Monoclinic La8Al2Sb2SeS3 from first principles

This crystal was modelled from La4BiSbSe2 (P2/m) by replacing Bi by Al, then replacing 75% of the Se by S in an ordered pattern.

How was it computed?
The DFT code relaxed the cell in r2SCAN, with the DFT code's soft PAW datasets, plane waves to 500 eV, Gaussian smearing of 0.1 eV. A copy was also relaxed with the hybrid HSE06 and PBEsol.

Computing times, on virtual CPUs of a shared AMD EPYC server
Method | k-points | One run
r2SCAN | 4×4×4 | 2.8 min on 1 CPU
PBEsol | 4×4×4 | 1.9 min on 1 CPU
HSE12s | 4×4×4 | 76 s on 8 CPUs
HSE06 | 4×4×4 | 69 s on 8 CPUs
One run is the wall time to compute the 16-atom cell from scratch, at fixed geometry with those k-points, plus any analysis of its bands, orbitals and charges, which differs between methods.

The formation energy's elemental references include the S8 molecule. HSE06 tends to make a metal's bands too wide and its moments too large, so a GGA is often nearer to measurement. The density of states is a broadened average over interpolated bands, and can be 20% or more from the value at the Fermi level itself.

What does the calculation predict?
Method | Formation energy (eV/atom) | Volume per atom (Å³) | Density of states within 0.4 eV of E_F (states/eV per atom)
r2SCAN | −1.578 | 30.26 | 0.51
HSE06 | −1.549 | 29.85 | 0.38
PBEsol | −1.368 | 28.72 | 0.61

It has no band gap in r2SCAN, and the states at the Fermi level are mainly La d and Al p. It has none in HSE12s or HSE06 either.

Where are the atoms?
The crystal is monoclinic (C2/m). Its primitive cell in extended XYZ format, in Å:
16
Lattice="0 8.6626 0 2.5342 -4.3313 -7.2404 -7.6938 4.3313 -0.0721" pbc="T T T"
S -3.847 6.497 -0.036
S -3.847 2.166 -0.036
S -2.58 0 -3.656
Se -2.58 4.331 -3.656
Sb 1.267 -2.166 -3.62
Sb 1.267 2.166 -3.62
La -5.034 8.663 -1.794
La -5.069 4.331 -1.772
La -0.126 0 -5.518
La -0.091 4.331 -5.54
La -3.766 2.133 -5.465
La -3.766 6.53 -5.465
La -1.394 2.133 -1.847
La -1.394 6.53 -1.847
Al 0 0 0
Al 0 4.331 0